Relaxed structures: Zr2N2O

The amount of V in strained Zr2N2O was varied, by putting it in place of one Zr atom in cells of 25 and 10 atoms. In each cell the atoms and the lattice normal to the strained plane relaxed.

Zr2N2O (Immm), under +3% of biaxial strain in the (100) plane (on the ordered crystal's own axes), relaxed in PBEsol (VASP):
{"group": "Immm", "cell": {"a": 3.831, "b": 4.112, "c": 11.352}, "sites": [["N", "4i", 0, 0, 0.2589], ["O", "2b", 0, 0.5, 0.5], ["Zr", "4j", 0, 0.5, 0.3246]]}

Zr2N2O (Immm), under +3% of biaxial strain in the (100) plane (on the ordered crystal's own axes), relaxed in PBEsol+U (SIESTA):
{"group": "Immm", "cell": {"a": 3.832, "b": 4.112, "c": 11.352}, "sites": [["N", "4i", 0, 0, 0.2591], ["O", "2b", 0, 0.5, 0.5], ["Zr", "4j", 0, 0.5, 0.3251]]}

V substituting for Zr in Zr2N2O (Immm), under +3% of biaxial strain in the (100) plane (on the ordered crystal's own axes), 10% V, spin-polarized, relaxed in PBEsol (VASP):
25
Lattice="-5.6759 2.055 5.6299 -5.6759 -2.055 -5.6299 5.6759 -6.1676 1.8776" pbc="T T T"
Zr -1.978 -5.969 -3.917
N -2.625 -3.868 -3.923
N -3.026 -5.977 -2.057
Zr -3.661 -3.884 -2.079
O -5.662 -3.844 -2.094
N -2.865 -1.846 -2.128
Zr -1.974 -5.977 -0.174
O 0.018 -6.005 -0.242
Zr 2.018 -5.989 -0.219
N -2.688 -3.912 -0.182
Zr -1.974 -1.847 -0.189
O 0.018 -1.819 -0.121
N 2.905 -5.975 1.72
O -5.662 -3.979 1.731
Zr -3.661 -3.94 1.716
N -3.026 -1.847 1.694
V -7.698 0.199 1.694
O -5.941 0.199 1.694
Zr -3.793 0.199 1.694
N -2.865 -5.978 1.765
N -2.771 0.206 3.546
N -2.625 -3.956 3.56
Zr -1.978 -1.855 3.554
N -2.937 -1.857 5.448
Zr -3.657 0.22 5.485

V substituting for Zr in Zr2N2O (Immm), under +3% of biaxial strain in the (100) plane (on the ordered crystal's own axes), 10% V, spin-polarized, relaxed in PBEsol+U (SIESTA):
25
Lattice="-5.6759 2.0554 5.6345 -5.6759 -2.0554 -5.6345 5.6759 -6.1675 1.8786" pbc="T T T"
Zr -1.972 -5.968 -3.92
N -2.627 -3.874 -3.927
N -3.024 -5.976 -2.058
Zr -3.669 -3.886 -2.079
O -5.663 -3.845 -2.098
N -2.878 -1.846 -2.124
Zr -1.971 -5.978 -0.173
O 0.014 -6.001 -0.246
Zr 2.009 -5.984 -0.217
N -2.689 -3.912 -0.182
Zr -1.971 -1.846 -0.191
O 0.014 -1.822 -0.119
N 2.908 -5.974 1.718
O -5.663 -3.979 1.734
Zr -3.669 -3.937 1.715
N -3.024 -1.848 1.694
V -7.682 0.199 1.696
O -5.906 0.199 1.696
Zr -3.796 0.199 1.696
N -2.878 -5.978 1.76
N -2.627 -3.95 3.563
Zr -1.972 -1.856 3.556
N -2.768 0.205 3.552
N -2.941 -1.857 5.452
Zr -3.667 0.215 5.487

V substituting for Zr in Zr2N2O (Immm), under +3% of biaxial strain in the (100) plane (on the ordered crystal's own axes), 25% V, spin-polarized, relaxed in PBEsol (VASP):
10
Lattice="0 -4.1035 -3.6339 0 -4.1196 3.6511 -5.6759 2.0598 -1.8256" pbc="T T T"
N -2.637 -3.868 -3.774
Zr -3.73 -3.908 -1.99
N -2.949 -1.869 -2.046
O -5.617 0.204 -1.998
Zr -3.63 0.204 -1.998
N -2.949 -5.946 -1.934
V -2.032 -5.967 -0.164
O -0.277 -5.967 -0.164
N -2.637 -3.947 -0.206
Zr -1.922 -1.856 -0.173

V substituting for Zr in Zr2N2O (Immm), under +3% of biaxial strain in the (100) plane (on the ordered crystal's own axes), 25% V, spin-polarized, relaxed in PBEsol+U (SIESTA):
10
Lattice="0 -4.1055 -3.6442 0 -4.1176 3.657 -5.6759 2.0588 -1.8285" pbc="T T T"
N -2.639 -3.875 -3.788
Zr -3.739 -3.909 -1.996
N -2.959 -1.869 -2.046
O -5.624 0.203 -2.003
Zr -3.642 0.203 -2.003
N -2.959 -5.948 -1.947
V -2.016 -5.967 -0.168
O -0.241 -5.967 -0.168
N -2.639 -3.943 -0.204
Zr -1.922 -1.856 -0.174
